Relaxed structures: W2Mo2CrC5

Biaxial strain was applied to W2Mo2CrC5 in the (001) plane. Positive strain is tensile. Indices refer to the conventional cell of the ordered crystal (Amm2). The atoms and the rest of the lattice relaxed, so that the only stress is the imposed one.

W2Mo2CrC5 (Amm2), relaxed in PBEsol (GPAW):
{"group": "Amm2", "cell": {"a": 2.786, "b": 2.862, "c": 24.669}, "sites": [["C", "2b", 0.5, 0, 0.0706], ["C", "2b", 0.5, 0, 0.2643], ["C", "2b", 0.5, 0, 0.4689], ["C", "2b", 0.5, 0, 0.6624], ["C", "2b", 0.5, 0, 0.867], ["Cr", "2a", 0, 0, 0.5999], ["Mo", "2a", 0, 0, 0.0037], ["Mo", "2a", 0, 0, 0.7987], ["W", "2a", 0, 0, 0.1966], ["W", "2a", 0, 0, 0.4012]]}

W2Mo2CrC5 (Amm2), -1.5% biaxial strain in the (001) plane, relaxed in r2SCAN (VASP):
{"group": "Pm", "cell": {"a": 2.841, "b": 2.757, "c": 12.617, "beta": 96.45}, "sites": [["C", "1b", 0.0707, 0.5, 0.1412], ["C", "1b", 0.2639, 0.5, 0.5279], ["C", "1b", 0.4689, 0.5, 0.9376], ["C", "1b", 0.6622, 0.5, 0.3245], ["C", "1b", 0.867, 0.5, 0.7338], ["Cr", "1a", 0.6, 0, 0.2], ["Mo", "1a", 0.0039, 0, 0.0078], ["Mo", "1a", 0.7986, 0, 0.5976], ["W", "1a", 0.1965, 0, 0.3931], ["W", "1a", 0.4015, 0, 0.803]]}

W2Mo2CrC5 (Amm2), -1.5% biaxial strain in the (001) plane, relaxed in PBEsol (GPAW):
{"group": "Amm2", "cell": {"a": 2.745, "b": 2.819, "c": 24.904}, "sites": [["C", "2b", 0.5, 0, 0.0707], ["C", "2b", 0.5, 0, 0.264], ["C", "2b", 0.5, 0, 0.4688], ["C", "2b", 0.5, 0, 0.6619], ["C", "2b", 0.5, 0, 0.8667], ["Cr", "2a", 0, 0, 0.6], ["Mo", "2a", 0, 0, 0.0039], ["Mo", "2a", 0, 0, 0.7989], ["W", "2a", 0, 0, 0.1966], ["W", "2a", 0, 0, 0.4015]]}

W2Mo2CrC5 (Amm2), -3% biaxial strain in the (001) plane, relaxed in r2SCAN (VASP):
{"group": "Pm", "cell": {"a": 2.797, "b": 2.715, "c": 12.729, "beta": 96.29}, "sites": [["C", "1b", 0.0706, 0.5, 0.1412], ["C", "1b", 0.2639, 0.5, 0.5275], ["C", "1b", 0.4686, 0.5, 0.9374], ["C", "1b", 0.662, 0.5, 0.3236], ["C", "1b", 0.8666, 0.5, 0.7333], ["Cr", "1a", 0.6002, 0, 0.2004], ["Mo", "1a", 0.0039, 0, 0.0082], ["Mo", "1a", 0.799, 0, 0.598], ["W", "1a", 0.1968, 0, 0.3935], ["W", "1a", 0.4017, 0, 0.8035]]}

W2Mo2CrC5 (Amm2), -3% biaxial strain in the (001) plane, relaxed in PBEsol (GPAW):
{"group": "Pm", "cell": {"a": 2.776, "b": 2.703, "c": 12.648, "beta": 96.29}, "sites": [["C", "1b", 0.0706, 0.5, 0.1414], ["C", "1b", 0.264, 0.5, 0.5276], ["C", "1b", 0.4685, 0.5, 0.9375], ["C", "1b", 0.6617, 0.5, 0.323], ["C", "1b", 0.8663, 0.5, 0.7329], ["Cr", "1a", 0.6002, 0, 0.2004], ["Mo", "1a", 0.004, 0, 0.0084], ["Mo", "1a", 0.7993, 0, 0.5982], ["W", "1a", 0.197, 0, 0.3936], ["W", "1a", 0.4018, 0, 0.8037]]}

W2Mo2CrC5 (Amm2), -4.5% biaxial strain in the (001) plane, relaxed in r2SCAN (VASP):
{"group": "Pm", "cell": {"a": 2.754, "b": 2.673, "c": 12.853, "beta": 96.13}, "sites": [["C", "1b", 0.0705, 0.5, 0.1412], ["C", "1b", 0.2637, 0.5, 0.527], ["C", "1b", 0.4683, 0.5, 0.937], ["C", "1b", 0.6616, 0.5, 0.3227], ["C", "1b", 0.8663, 0.5, 0.7327], ["Cr", "1a", 0.6004, 0, 0.201], ["Mo", "1a", 0.004, 0, 0.0086], ["Mo", "1a", 0.7994, 0, 0.5984], ["W", "1a", 0.1971, 0, 0.3939], ["W", "1a", 0.402, 0, 0.804]]}

W2Mo2CrC5 (Amm2), -4.5% biaxial strain in the (001) plane, relaxed in PBEsol (GPAW):
{"group": "Pm", "cell": {"a": 2.733, "b": 2.661, "c": 12.774, "beta": 96.13}, "sites": [["C", "1b", 0.0707, 0.5, 0.1414], ["C", "1b", 0.2637, 0.5, 0.5271], ["C", "1b", 0.4685, 0.5, 0.9372], ["C", "1b", 0.6612, 0.5, 0.322], ["C", "1b", 0.8661, 0.5, 0.7322], ["Cr", "1a", 0.6004, 0, 0.201], ["Mo", "1a", 0.0043, 0, 0.0089], ["Mo", "1a", 0.7994, 0, 0.5986], ["W", "1a", 0.1971, 0, 0.394], ["W", "1a", 0.4021, 0, 0.8042]]}

W2Mo2CrC5 (Amm2), -4.5% biaxial strain in the (001) plane, other dimensions held, relaxed in r2SCAN (VASP):
{"group": "Pm", "cell": {"a": 2.754, "b": 2.673, "c": 12.496, "beta": 96.33}, "sites": [["C", "1b", 0.0709, 0.5, 0.1421], ["C", "1b", 0.2638, 0.5, 0.5273], ["C", "1b", 0.4687, 0.5, 0.9378], ["C", "1b", 0.6614, 0.5, 0.3226], ["C", "1b", 0.8663, 0.5, 0.7329], ["Cr", "1a", 0.6001, 0, 0.2002], ["Mo", "1a", 0.0042, 0, 0.0089], ["Mo", "1a", 0.7992, 0, 0.598], ["W", "1a", 0.1967, 0, 0.3931], ["W", "1a", 0.4019, 0, 0.8038]]}

W2Mo2CrC5 (Amm2), -4.5% biaxial strain in the (001) plane, other dimensions held, relaxed in PBEsol (GPAW):
{"group": "Pm", "cell": {"a": 2.733, "b": 2.661, "c": 12.41, "beta": 96.32}, "sites": [["C", "1b", 0.0711, 0.5, 0.1423], ["C", "1b", 0.2639, 0.5, 0.5274], ["C", "1b", 0.4688, 0.5, 0.938], ["C", "1b", 0.6611, 0.5, 0.3219], ["C", "1b", 0.8662, 0.5, 0.7325], ["Cr", "1a", 0.6, 0, 0.2002], ["Mo", "1a", 0.0043, 0, 0.0091], ["Mo", "1a", 0.7993, 0, 0.5982], ["W", "1a", 0.1968, 0, 0.3932], ["W", "1a", 0.4019, 0, 0.8039]]}
